Orthorhombic SrGaSi from first principles

This crystal was derived from SrSi2 (I41/amd) by making a 1 + 1 superlattice of Si and Ga (100) planes.

Method
We optimised the atoms and lattice with plane-wave r2SCAN in VASP, keeping the symmetry. For comparison we relaxed it with PBE (VASP) and the machine-learned potential PET-OMat-S.

Computing times, on virtual CPUs of a shared server
Method | k-points | One run
r2SCAN (VASP) | 7×7×2 | not given
r2SCAN (GPAW) | 7×7×2 | 3.1 min on 8 CPUs
PBE (VASP) | 7×7×2 | not given
r2SCAN+rVV10 (VASP) | 7×7×2 | not given
PET-OMat-S | n/a | under 1 s on 1 CPU
One run is the wall time to compute the 12-atom cell from scratch, at fixed geometry with those k-points, plus any analysis of its bands, orbitals and charges, which differs between methods.

The density of states is a broadened average over interpolated bands, and can be 20% or more from the value at the Fermi level itself.

Structure
The crystal is orthorhombic (Pmma). Its primitive cell in fractional coordinates:
a, b, c = 4.49, 4.344, 14.607 Å; α, β, γ = 90°, 90°, 90°
Ga 0.5 0 0.6605
Ga 0 0 0.9171
Ga 0.5 0 0.8329
Ga 0 0 0.0895
Si 0 0.5 0.1756
Si 0.5 0.5 0.4139
Si 0 0.5 0.3361
Si 0.5 0.5 0.5744
Sr 0.5 0 0.2562
Sr 0 0.5 0.742
Sr 0 0 0.4938
Sr 0.5 0.5 0.008

Stability
At 0 K, PET-OMat-S finds it unstable, with imaginary vibration in a supercell of 48 atoms (down to 46i cm⁻¹).

Properties
Method | Formation energy (eV/atom) | Volume per atom (Å³) | Bulk modulus (GPa) | Density of states within 0.4 eV of E_F (states/eV per atom)
r2SCAN | −0.496 | 23.74 | n/a | 0.40
PBE | −0.427 | 24.22 | n/a | 0.44
PET-OMat-S | −0.432 | 24.12 | 48 | n/a

It has no band gap in r2SCAN.

Experiment
A sample of this composition has been made, with a cell that fits P6/mmm (Imai et al., 2002).